Relaxed structures: Sb4Se3S3

Sheets with different numbers of (010) layers were taken from layered Sb4Se3S3, stacked as in the bulk. Indices refer to the conventional cell of the ordered crystal (Pmn21). Each sheet stands free in vacuum, and its atoms and in-plane lattice relaxed.

A sheet of Sb4Se3S3 (Pmn21), 1 layer, relaxed in PBE+D3(BJ) (VASP):
10
Lattice="9.2666 0 0 0 3.9036 0 0 0 17.8724" pbc="T T F"
S 5.636 2.928 5.693
Sb 4.491 0.976 6.889
Se 0.684 0.976 7.2
Sb 7.977 2.928 7.832
Se 6.179 0.976 8.947
S 3.164 2.928 8.936
Sb 1.35 0.976 9.772
S 8.776 2.928 10.226
Sb 4.681 2.928 10.95
Se 3.393 0.976 12.257

A sheet of Sb4Se3S3 (Pmn21), 2 layers, relaxed in PBE+D3(BJ) (VASP):
20
Lattice="10.9176 0 0 0 3.9019 0 0 0 23.4082" pbc="T T F"
S 7.4 2.926 6.317
Se 10.454 0.975 6.934
Sb 5.837 0.975 7.165
Sb 9.191 2.926 8.258
S 4.029 2.926 8.414
Sb 1.897 0.975 9.096
Se 6.967 0.975 9.504
S 0.527 2.926 10.133
Sb 5.074 2.926 10.69
Se 3.212 0.975 11.434
Se 8.671 2.926 11.974
Sb 10.533 0.975 12.718
S 5.985 0.975 13.275
Se 1.508 2.926 13.905
Sb 7.356 2.926 14.313
S 9.488 0.975 14.994
Sb 3.732 0.975 15.15
Sb 0.378 2.926 16.244
Se 4.996 2.926 16.474
S 1.942 0.975 17.091
